Computed properties of Mn2Fe3Co3 (Pmmm)

Mn2Fe3Co3 was derived from MnFe3 (P2/m; itself made from Fe by substitution) by relaxing it anew from a structure of space group P4/mmm, then making a 1 + 1 superlattice of Fe and Co (110) planes.

We optimised the atoms and lattice with plane-wave PBEsol in GPAW, keeping the symmetry. We then ran r2SCAN (VASP) on the result. For comparison we relaxed it with the machine-learned potential MACE-MPA-0.

Computing times, on virtual CPUs of a shared Intel Xeon server
Method | k-points | One run
PBEsol (GPAW) | 10×10×7 | 8.2 min on 8 CPUs
r2SCAN (VASP) | 10×10×7 | not given
MACE-MPA-0 | n/a | under 1 s on 1 CPU
One run is the wall time to compute the 8-atom cell from scratch, at fixed geometry with those k-points, plus any analysis of its bands, orbitals and charges, which differs between methods.

The formation energy's elemental references include antiferromagnetic fcc Mn. Bulk Mn2Fe3Co3 (1 + 1 superlattice) was computed with parallel spins. At its relaxed geometry under PBEsol, one antiparallel start ends about 115 meV per magnetic atom higher, and no other order was tried.

data_Mn2Fe3Co3
_symmetry_space_group_name_H-M 'Pmmm'
_symmetry_Int_Tables_number 47
_cell_length_a 3.952
_cell_length_b 3.965
_cell_length_c 5.611
_cell_angle_alpha 90
_cell_angle_beta 90
_cell_angle_gamma 90
loop_
_atom_site_label
_atom_site_fract_x
_atom_site_fract_y
_atom_site_fract_z
Mn1 0 0.5 0.5
Mn2 0.5 0 0.5
Co1 0 0 0.2506
Fe1 0.5 0.5 0.2491
Co2 0 0.5 0
Fe2 0.5 0 0

At 0 K, MACE-MPA-0 finds no imaginary vibration in a supercell of 64 atoms. In PBEsol it is unstable against its elements.

Property | PBEsol | MACE-MPA-0 | r2SCAN
Formation energy (eV/atom) | 0.073 | 0.035 | n/a
Spin moment per atom (μB) | 1.97 | n/a | 2.37
Volume per atom (Å³) | 10.99 | 11.58 | n/a
Bulk modulus (GPa) | n/a | 153 | n/a

It has no band gap in PBEsol, and the states at the Fermi level are mainly Co d, Mn d and Fe d.